Crystal record: TaSnSi (P3212)

This crystal was modelled from NbGeSi (P3212; itself made from NbGe2 by substitution) by replacing Nb by Ta, then replacing Ge by Sn.

PBEsol: plane-wave DFT (VASP), gave the structure
PET-OMat-S: machine-learned potential, relaxed for itself

Computing times, on virtual CPUs of a shared server
Method | k-points | One run
PBEsol (VASP) | 7×7×5 | 4.5 min on 1 CPU
r2SCAN (VASP) | 7×7×5 | 5.8 min on 2 CPUs
PET-OMat-S | n/a | under 1 s on 1 CPU
One run is the wall time to compute the 9-atom cell from scratch, at fixed geometry with those k-points, plus any analysis of its bands, orbitals and charges, which differs between methods.

The density of states is a broadened average over interpolated bands, and can be 20% or more from the value at the Fermi level itself.

data_TaSnSi
_symmetry_space_group_name_H-M 'P3212'
_symmetry_Int_Tables_number 153
_cell_length_a 5.076
_cell_length_b 5.076
_cell_length_c 6.974
_cell_angle_alpha 90
_cell_angle_beta 90
_cell_angle_gamma 120
loop_
_atom_site_label
_atom_site_fract_x
_atom_site_fract_y
_atom_site_fract_z
Si1 0.3292 0.1646 0
Sn1 0.6668 0.8334 0
Ta1 0.9793 0.4896 0

At 0 K, PET-OMat-S finds no imaginary vibration in a supercell of 72 atoms.

Method | Formation energy (eV/atom) | Volume per atom (Å³) | Bulk modulus (GPa) | Density of states at E_F (states/eV per atom)
PBEsol | −0.151 | 17.29 | n/a | 0.43
PET-OMat-S | −0.024 | 17.89 | 139 | n/a

It has no band gap in PBEsol, and the states at the Fermi level are mainly Ta d.